Relaxed structures: Sc5NiAg4

In Sc5NiAg4, every Ni atom was replaced by Fe, Ru, Pt or Au. Each began in the structure of Sc5NiAg4, and the atoms and the lattice relaxed within its symmetry.

Sc5NiAg4 (P4/mmm), relaxed in r2SCAN (our DFT code):
{"group": "P4/mmm", "cell": {"a": 3.304, "c": 17.41}, "sites": [["Ag", "2h", 0.5, 0.5, 0.1029], ["Ag", "2h", 0.5, 0.5, 0.3095], ["Ni", "1d", 0.5, 0.5, 0.5], ["Sc", "1a", 0, 0, 0], ["Sc", "2g", 0, 0, 0.2066], ["Sc", "2g", 0, 0, 0.4139]]}

Sc5NiAg4 (P4/mmm), relaxed in PBEsol (our DFT code):
{"group": "P4/mmm", "cell": {"a": 3.271, "c": 17.272}, "sites": [["Ag", "2h", 0.5, 0.5, 0.1031], ["Ag", "2h", 0.5, 0.5, 0.3094], ["Ni", "1d", 0.5, 0.5, 0.5], ["Sc", "1a", 0, 0, 0], ["Sc", "2g", 0, 0, 0.2066], ["Sc", "2g", 0, 0, 0.4139]]}

Sc5NiAg4 (P4/mmm), relaxed in MS1 (VASP):
{"group": "P4/mmm", "cell": {"a": 3.322, "c": 17.325}, "sites": [["Ag", "2h", 0.5, 0.5, 0.1027], ["Ag", "2h", 0.5, 0.5, 0.309], ["Ni", "1d", 0.5, 0.5, 0.5], ["Sc", "1a", 0, 0, 0], ["Sc", "2g", 0, 0, 0.2061], ["Sc", "2g", 0, 0, 0.4127]]}

Sc5NiAg4 (P4/mmm), relaxed in HSE06 (our DFT code):
{"group": "P4/mmm", "cell": {"a": 3.316, "c": 17.521}, "sites": [["Ag", "2h", 0.5, 0.5, 0.1029], ["Ag", "2h", 0.5, 0.5, 0.3095], ["Ni", "1d", 0.5, 0.5, 0.5], ["Sc", "1a", 0, 0, 0], ["Sc", "2g", 0, 0, 0.2067], ["Sc", "2g", 0, 0, 0.4142]]}

Sc5FeAg4 (P4/mmm), relaxed in MS1 (VASP):
{"group": "P4/mmm", "cell": {"a": 3.308, "c": 17.358}, "sites": [["Ag", "2h", 0.5, 0.5, 0.1021], ["Ag", "2h", 0.5, 0.5, 0.3108], ["Fe", "1d", 0.5, 0.5, 0.5], ["Sc", "1a", 0, 0, 0], ["Sc", "2g", 0, 0, 0.2067], ["Sc", "2g", 0, 0, 0.4149]]}

Sc5RuAg4 (P4/mmm), relaxed in PBEsol (our DFT code):
{"group": "P4/mmm", "cell": {"a": 3.282, "c": 17.238}, "sites": [["Ag", "2h", 0.5, 0.5, 0.1018], ["Ag", "2h", 0.5, 0.5, 0.3081], ["Ru", "1d", 0.5, 0.5, 0.5], ["Sc", "1a", 0, 0, 0], ["Sc", "2g", 0, 0, 0.2058], ["Sc", "2g", 0, 0, 0.4126]]}

Sc5RuAg4 (P4/mmm), relaxed in MS1 (VASP):
{"group": "P4/mmm", "cell": {"a": 3.332, "c": 17.308}, "sites": [["Ag", "2h", 0.5, 0.5, 0.1015], ["Ag", "2h", 0.5, 0.5, 0.308], ["Ru", "1d", 0.5, 0.5, 0.5], ["Sc", "1a", 0, 0, 0], ["Sc", "2g", 0, 0, 0.2059], ["Sc", "2g", 0, 0, 0.4117]]}

Sc5PtAg4 (P4/mmm), relaxed in PBEsol (our DFT code):
{"group": "P4/mmm", "cell": {"a": 3.348, "c": 16.885}, "sites": [["Ag", "2h", 0.5, 0.5, 0.101], ["Ag", "2h", 0.5, 0.5, 0.305], ["Pt", "1d", 0.5, 0.5, 0.5], ["Sc", "1a", 0, 0, 0], ["Sc", "2g", 0, 0, 0.2033], ["Sc", "2g", 0, 0, 0.4086]]}

Sc5PtAg4 (P4/mmm), relaxed in MS1 (VASP):
{"group": "P4/mmm", "cell": {"a": 3.386, "c": 17.007}, "sites": [["Ag", "2h", 0.5, 0.5, 0.1003], ["Ag", "2h", 0.5, 0.5, 0.3053], ["Pt", "1d", 0.5, 0.5, 0.5], ["Sc", "1a", 0, 0, 0], ["Sc", "2g", 0, 0, 0.2028], ["Sc", "2g", 0, 0, 0.4082]]}

Sc5AuAg4 (P4/mmm), relaxed in PBEsol (our DFT code):
{"group": "P4/mmm", "cell": {"a": 3.381, "c": 16.866}, "sites": [["Ag", "2h", 0.5, 0.5, 0.1003], ["Ag", "2h", 0.5, 0.5, 0.3007], ["Au", "1d", 0.5, 0.5, 0.5], ["Sc", "1a", 0, 0, 0], ["Sc", "2g", 0, 0, 0.2012], ["Sc", "2g", 0, 0, 0.4025]]}

Sc5AuAg4 (P4/mmm), relaxed in MS1 (VASP):
{"group": "P4/mmm", "cell": {"a": 3.407, "c": 17.125}, "sites": [["Ag", "2h", 0.5, 0.5, 0.1004], ["Ag", "2h", 0.5, 0.5, 0.3012], ["Au", "1d", 0.5, 0.5, 0.5], ["Sc", "1a", 0, 0, 0], ["Sc", "2g", 0, 0, 0.2015], ["Sc", "2g", 0, 0, 0.4028]]}

Sc5AuAg4 (P4/mmm), relaxed in HSE06 (our DFT code):
{"group": "P4/mmm", "cell": {"a": 3.425, "c": 17.128}, "sites": [["Ag", "2h", 0.5, 0.5, 0.1003], ["Ag", "2h", 0.5, 0.5, 0.3014], ["Au", "1d", 0.5, 0.5, 0.5], ["Sc", "1a", 0, 0, 0], ["Sc", "2g", 0, 0, 0.2014], ["Sc", "2g", 0, 0, 0.4033]]}
